Cubic Fe2RuZn from first principles

Fe2RuZn was derived from Fe2CoGa (Fm-3m) by replacing Co by Ru, then replacing Ga by Zn.

How was it computed?
PBEsol: plane-wave DFT (VASP), gave the structure
SevenNet-l3i5: machine-learned potential, relaxed for itself
LDA: all-electron DFT (FLEUR), at the PBEsol geometry

Computing times, on virtual CPUs of a shared server
Method | k-points | One run
PBEsol (VASP) | 12×12×12 | not given
LDA (FLEUR) | 12×12×12 | 4.7 min on 1 CPU
SevenNet-l3i5 | n/a | under 1 s on 1 CPU
One run is the wall time to compute the 4-atom cell from scratch, at fixed geometry with those k-points, plus any analysis of its bands, orbitals and charges, which differs between methods.

A machine-learned potential finds that this structure, once disturbed, distorts and gains at least 82 meV per atom. The density of states is a broadened average over interpolated bands, and can be 20% or more from the value at the Fermi level itself. The Fermi velocity is from interpolated bands, which at times puts it 10 to 20% too low. Bulk Fe2RuZn was computed with parallel spins. At its relaxed geometry under PBEsol, one antiparallel start ends about 40 meV per magnetic atom higher, and no other order was tried.

Where are the atoms?
data_Fe2RuZn
_symmetry_space_group_name_H-M 'Fm-3m'
_symmetry_Int_Tables_number 225
_cell_length_a 5.839
_cell_length_b 5.839
_cell_length_c 5.839
_cell_angle_alpha 90
_cell_angle_beta 90
_cell_angle_gamma 90
loop_
_atom_site_label
_atom_site_fract_x
_atom_site_fract_y
_atom_site_fract_z
Fe1 0.25 0.25 0.25
Ru1 0 0 0
Zn1 0 0 0.5

What does the calculation predict?
Formation energy (eV/atom): PBEsol gives 0.204, SevenNet-l3i5 gives 0.088
Spin moment per atom (μB): PBEsol gives 1.49, LDA gives 1.36
Volume per atom (Å³): PBEsol gives 12.44, SevenNet-l3i5 gives 12.95
Density of states at E_F (states/eV per atom): PBEsol gives 1.19, LDA gives 1.37
Mean Fermi velocity (10⁵ m/s): PBEsol gives 1.7, LDA gives 1.7

It has no band gap in PBEsol, and the states at the Fermi level are mainly Fe d.

What is known of its stability?
At 0 K, SevenNet-l3i5 finds it unstable against strain. In PBEsol it is unstable against its elements.